Relaxed structures: AgP3O8

In AgP3O8, every Ag atom was replaced by Li, Na, K or Au. Each began in the structure of AgP3O8, and the atoms and the lattice relaxed within its symmetry.

AgP3O8 (C2/m), relaxed in r2SCAN (VASP):
{"group": "C2/m", "cell": {"a": 7.587, "b": 4.847, "c": 7.715, "beta": 93.09}, "sites": [["Ag", "2a", 0, 0, 0], ["O", "4i", 0.2123, 0, 0.4591], ["O", "4i", 0.2339, 0.5, 0.8695], ["O", "8j", 0.0376, 0.2438, 0.6562], ["P", "2c", 0, 0, 0.5], ["P", "4i", 0.1591, 0.5, 0.6895]]}

AgP3O8 (C2/m), relaxed in PBEsol (VASP):
{"group": "C2/m", "cell": {"a": 7.66, "b": 4.863, "c": 7.934, "beta": 95.88}, "sites": [["Ag", "2a", 0, 0, 0], ["O", "4i", 0.2099, 0, 0.46], ["O", "4i", 0.2492, 0.5, 0.8632], ["O", "8j", 0.0452, 0.2432, 0.6532], ["P", "2c", 0, 0, 0.5], ["P", "4i", 0.1682, 0.5, 0.6851]]}

AgP3O8 (C2/m), relaxed in AM05 (Quantum ESPRESSO):
{"group": "C2/m", "cell": {"a": 7.722, "b": 4.865, "c": 8.27, "beta": 97.67}, "sites": [["Ag", "2a", 0, 0, 0], ["O", "4i", 0.2069, 0, 0.4593], ["O", "4i", 0.242, 0, 0.149], ["O", "8j", 0.0515, 0.2431, 0.6474], ["P", "2c", 0, 0, 0.5], ["P", "4i", 0.1744, 0.5, 0.6785]]}

AgP3O8 (C2/m), relaxed in SCAN+rVV10 (VASP):
{"group": "C2/m", "cell": {"a": 7.516, "b": 4.845, "c": 7.49, "beta": 91.46}, "sites": [["Ag", "2a", 0, 0, 0], ["O", "4i", 0.2153, 0, 0.4603], ["O", "4i", 0.2254, 0.5, 0.879], ["O", "8j", 0.0314, 0.2438, 0.6609], ["P", "2c", 0, 0, 0.5], ["P", "4i", 0.1531, 0.5, 0.6949]]}

AgP3O8 (C2/m), relaxed in TPSS (VASP):
{"group": "C2/m", "cell": {"a": 7.748, "b": 4.875, "c": 8.355, "beta": 97.3}, "sites": [["Ag", "2a", 0, 0, 0], ["O", "4i", 0.2064, 0, 0.4586], ["O", "4i", 0.2448, 0, 0.1518], ["O", "8j", 0.0512, 0.2432, 0.646], ["P", "2c", 0, 0, 0.5], ["P", "4i", 0.1736, 0.5, 0.6773]]}

AgP3O8 (C2/m), relaxed in HSE06 (VASP):
{"group": "C2/m", "cell": {"a": 7.688, "b": 4.823, "c": 8.23, "beta": 96.51}, "sites": [["Ag", "2a", 0, 0, 0], ["O", "4i", 0.205, 0, 0.4558], ["O", "4i", 0.249, 0, 0.1505], ["O", "8j", 0.0508, 0.2434, 0.6453], ["P", "2c", 0, 0, 0.5], ["P", "4i", 0.1715, 0.5, 0.6786]]}

AgP3O8 (C2/m), relaxed in LDA (SIESTA) (doubtful: it relaxed to a cell whose proportions differ from the given one's by over 8%):
{"group": "C2/m", "cell": {"a": 7.392, "b": 4.869, "c": 7.147, "beta": 91.44}, "sites": [["Ag", "2a", 0, 0, 0], ["O", "4i", 0.212, 0.5, 0.1055], ["O", "4i", 0.2239, 0, 0.53], ["O", "8j", 0.0153, 0.2432, 0.3288], ["P", "2c", 0, 0, 0.5], ["P", "4i", 0.1415, 0.5, 0.2977]]}

LiP3O8 (C2/m), unstable to distortion according to a learned potential, relaxed in AM05 (Quantum ESPRESSO) (doubtful: it relaxed to a cell whose proportions differ from the given one's by over 8%):
{"group": "C2/m", "cell": {"a": 7.658, "b": 4.874, "c": 7.994, "beta": 100.25}, "sites": [["Li", "2a", 0, 0, 0], ["O", "4i", 0.2079, 0, 0.4619], ["O", "4i", 0.2173, 0, 0.1385], ["O", "8j", 0.057, 0.2432, 0.6546], ["P", "2c", 0, 0, 0.5], ["P", "4i", 0.1831, 0.5, 0.685]]}

LiP3O8 (C2/m), unstable to distortion according to a learned potential, relaxed in SCAN+rVV10 (VASP) (doubtful: it relaxed to a cell whose proportions differ from the given one's by over 8%):
{"group": "C2/m", "cell": {"a": 7.447, "b": 4.876, "c": 6.778, "beta": 94.59}, "sites": [["Li", "2a", 0, 0, 0], ["O", "4i", 0.2168, 0, 0.4636], ["O", "4i", 0.2442, 0, 0.0893], ["O", "8j", 0.0376, 0.2436, 0.6801], ["P", "2c", 0, 0, 0.5], ["P", "4i", 0.1633, 0.5, 0.713]]}

LiP3O8 (C2/m), unstable to distortion according to a learned potential, relaxed in TPSS (VASP):
{"group": "C2/m", "cell": {"a": 7.66, "b": 4.882, "c": 7.868, "beta": 100.0}, "sites": [["Li", "2a", 0, 0, 0], ["O", "4i", 0.2083, 0, 0.4615], ["O", "4i", 0.2183, 0, 0.1328], ["O", "8j", 0.0563, 0.2433, 0.6574], ["P", "2c", 0, 0, 0.5], ["P", "4i", 0.1823, 0.5, 0.6883]]}

LiP3O8 (C2/m), unstable to distortion according to a learned potential, relaxed in HSE06 (VASP) (doubtful: it relaxed to a cell whose proportions differ from the given one's by over 8%):
{"group": "C2/m", "cell": {"a": 7.639, "b": 4.829, "c": 7.997, "beta": 100.78}, "sites": [["Li", "2a", 0, 0, 0], ["O", "4i", 0.204, 0, 0.4577], ["O", "4i", 0.2146, 0, 0.1399], ["O", "8j", 0.0611, 0.2435, 0.6521], ["P", "2c", 0, 0, 0.5], ["P", "4i", 0.1856, 0.5, 0.6848]]}

NaP3O8 (C2/m), relaxed in PBEsol (VASP):
{"group": "C2/m", "cell": {"a": 7.559, "b": 4.879, "c": 7.333, "beta": 91.59}, "sites": [["Na", "2a", 0, 0, 0], ["O", "4i", 0.206, 0.5, 0.111], ["O", "4i", 0.2183, 0, 0.5384], ["O", "8j", 0.0222, 0.2422, 0.3333], ["P", "2c", 0, 0, 0.5], ["P", "4i", 0.1432, 0.5, 0.2999]]}

NaP3O8 (C2/m), relaxed in AM05 (Quantum ESPRESSO):
{"group": "C2/m", "cell": {"a": 7.61, "b": 4.88, "c": 7.601, "beta": 90.6}, "sites": [["Na", "2a", 0, 0, 0], ["O", "4i", 0.2108, 0.5, 0.1237], ["O", "4i", 0.2164, 0, 0.5388], ["O", "8j", 0.0261, 0.2424, 0.3393], ["P", "2c", 0, 0, 0.5], ["P", "4i", 0.147, 0.5, 0.3067]]}

NaP3O8 (C2/m), relaxed in SCAN+rVV10 (VASP):
{"group": "C2/m", "cell": {"a": 7.468, "b": 4.859, "c": 6.981, "beta": 93.25}, "sites": [["Na", "2a", 0, 0, 0], ["O", "4i", 0.1973, 0.5, 0.0951], ["O", "4i", 0.2202, 0, 0.5397], ["O", "8j", 0.0172, 0.2427, 0.3259], ["P", "2c", 0, 0, 0.5], ["P", "4i", 0.1371, 0.5, 0.2905]]}

NaP3O8 (C2/m), relaxed in TPSS (VASP):
{"group": "C2/m", "cell": {"a": 7.627, "b": 4.891, "c": 7.587, "beta": 90.32}, "sites": [["Na", "2a", 0, 0, 0], ["O", "4i", 0.2124, 0.5, 0.1222], ["O", "4i", 0.216, 0, 0.5396], ["O", "8j", 0.0273, 0.2425, 0.3387], ["P", "2c", 0, 0, 0.5], ["P", "4i", 0.1481, 0.5, 0.3057]]}

NaP3O8 (C2/m), relaxed in LDA (SIESTA):
{"group": "C2/m", "cell": {"a": 7.377, "b": 4.872, "c": 6.831, "beta": 94.15}, "sites": [["Na", "2a", 0, 0, 0], ["O", "4i", 0.1957, 0.5, 0.0884], ["O", "4i", 0.2261, 0, 0.53], ["O", "8j", 0.0075, 0.242, 0.3196], ["P", "2c", 0, 0, 0.5], ["P", "4i", 0.1324, 0.5, 0.2882]]}

KP3O8 (C2/m), relaxed in PBEsol (VASP):
{"group": "C2/m", "cell": {"a": 7.653, "b": 4.862, "c": 7.997, "beta": 94.45}, "sites": [["K", "2a", 0, 0, 0], ["O", "4i", 0.1836, 0.5, 0.1403], ["O", "4i", 0.2178, 0, 0.539], ["O", "8j", 0.0167, 0.2425, 0.3478], ["P", "2c", 0, 0, 0.5], ["P", "4i", 0.1345, 0.5, 0.3157]]}

KP3O8 (C2/m), relaxed in AM05 (Quantum ESPRESSO):
{"group": "C2/m", "cell": {"a": 7.699, "b": 4.867, "c": 8.157, "beta": 93.99}, "sites": [["K", "2a", 0, 0, 0], ["O", "4i", 0.1852, 0.5, 0.1465], ["O", "4i", 0.2165, 0, 0.5397], ["O", "8j", 0.0191, 0.2426, 0.3508], ["P", "2c", 0, 0, 0.5], ["P", "4i", 0.1365, 0.5, 0.319]]}

KP3O8 (C2/m), relaxed in SCAN+rVV10 (VASP):
{"group": "C2/m", "cell": {"a": 7.568, "b": 4.837, "c": 7.812, "beta": 95.26}, "sites": [["K", "2a", 0, 0, 0], ["O", "4i", 0.1805, 0.5, 0.1353], ["O", "4i", 0.2192, 0, 0.539], ["O", "8j", 0.0139, 0.2432, 0.3451], ["P", "2c", 0, 0, 0.5], ["P", "4i", 0.1313, 0.5, 0.3124]]}

KP3O8 (C2/m), relaxed in TPSS (VASP):
{"group": "C2/m", "cell": {"a": 7.732, "b": 4.876, "c": 8.237, "beta": 93.85}, "sites": [["K", "2a", 0, 0, 0], ["O", "4i", 0.1851, 0.5, 0.1487], ["O", "4i", 0.2156, 0, 0.5409], ["O", "8j", 0.0205, 0.2427, 0.3523], ["P", "2c", 0, 0, 0.5], ["P", "4i", 0.1373, 0.5, 0.3201]]}

KP3O8 (C2/m), relaxed in HSE06 (VASP):
{"group": "C2/m", "cell": {"a": 7.679, "b": 4.822, "c": 8.139, "beta": 94.03}, "sites": [["K", "2a", 0, 0, 0], ["O", "4i", 0.184, 0.5, 0.1476], ["O", "4i", 0.214, 0, 0.5439], ["O", "8j", 0.0222, 0.2429, 0.3532], ["P", "2c", 0, 0, 0.5], ["P", "4i", 0.1371, 0.5, 0.3192]]}

KP3O8 (C2/m), relaxed in LDA (SIESTA):
{"group": "C2/m", "cell": {"a": 7.461, "b": 4.851, "c": 7.552, "beta": 95.99}, "sites": [["K", "2a", 0, 0, 0], ["O", "4i", 0.1803, 0.5, 0.1251], ["O", "4i", 0.2251, 0, 0.5296], ["O", "8j", 0.0039, 0.2425, 0.3372], ["P", "2c", 0, 0, 0.5], ["P", "4i", 0.127, 0.5, 0.3082]]}

AuP3O8 (C2/m), unstable to distortion according to a learned potential, relaxed in PBEsol (VASP) (doubtful: two programs disagree under PBEsol):
{"group": "C2/m", "cell": {"a": 7.754, "b": 4.847, "c": 8.454, "beta": 100.65}, "sites": [["Au", "2a", 0, 0, 0], ["O", "4i", 0.2027, 0, 0.4576], ["O", "4i", 0.2277, 0, 0.153], ["O", "8j", 0.0606, 0.2432, 0.6443], ["P", "2c", 0, 0, 0.5], ["P", "4i", 0.1838, 0.5, 0.6754]]}

AuP3O8 (C2/m), unstable to distortion according to a learned potential, relaxed in AM05 (Quantum ESPRESSO):
{"group": "C2/m", "cell": {"a": 7.802, "b": 4.854, "c": 8.787, "beta": 102.28}, "sites": [["Au", "2a", 0, 0, 0], ["O", "4i", 0.2001, 0, 0.4574], ["O", "4i", 0.2188, 0, 0.1635], ["O", "8j", 0.0661, 0.2431, 0.6397], ["P", "2c", 0, 0, 0.5], ["P", "4i", 0.1896, 0.5, 0.67]]}

AuP3O8 (C2/m), unstable to distortion according to a learned potential, relaxed in SCAN+rVV10 (VASP):
{"group": "C2/m", "cell": {"a": 7.65, "b": 4.818, "c": 8.192, "beta": 99.18}, "sites": [["Au", "2a", 0, 0, 0], ["O", "4i", 0.2054, 0, 0.4579], ["O", "4i", 0.2339, 0, 0.1471], ["O", "8j", 0.0557, 0.2439, 0.6473], ["P", "2c", 0, 0, 0.5], ["P", "4i", 0.1785, 0.5, 0.6791]]}

AuP3O8 (C2/m), unstable to distortion according to a learned potential, relaxed in TPSS (VASP):
{"group": "C2/m", "cell": {"a": 7.83, "b": 4.863, "c": 9.001, "beta": 102.8}, "sites": [["Au", "2a", 0, 0, 0], ["O", "4i", 0.1986, 0, 0.4571], ["O", "4i", 0.2156, 0, 0.1701], ["O", "8j", 0.0684, 0.2432, 0.6368], ["P", "2c", 0, 0, 0.5], ["P", "4i", 0.1918, 0.5, 0.667]]}

AuP3O8 (C2/m), unstable to distortion according to a learned potential, relaxed in HSE06 (VASP):
{"group": "C2/m", "cell": {"a": 7.769, "b": 4.812, "c": 8.844, "beta": 102.16}, "sites": [["Au", "2a", 0, 0, 0], ["O", "4i", 0.1968, 0, 0.4543], ["O", "4i", 0.218, 0, 0.1685], ["O", "8j", 0.0683, 0.2434, 0.6363], ["P", "2c", 0, 0, 0.5], ["P", "4i", 0.1902, 0.5, 0.6684]]}

AuP3O8 (C2/m), unstable to distortion according to a learned potential, relaxed in LDA (SIESTA):
{"group": "C2/m", "cell": {"a": 7.49, "b": 4.843, "c": 7.798, "beta": 96.45}, "sites": [["Au", "2a", 0, 0, 0], ["O", "4i", 0.2172, 0, 0.4692], ["O", "4i", 0.245, 0, 0.1347], ["O", "8j", 0.0396, 0.2433, 0.6568], ["P", "2c", 0, 0, 0.5], ["P", "4i", 0.1668, 0.5, 0.6845]]}
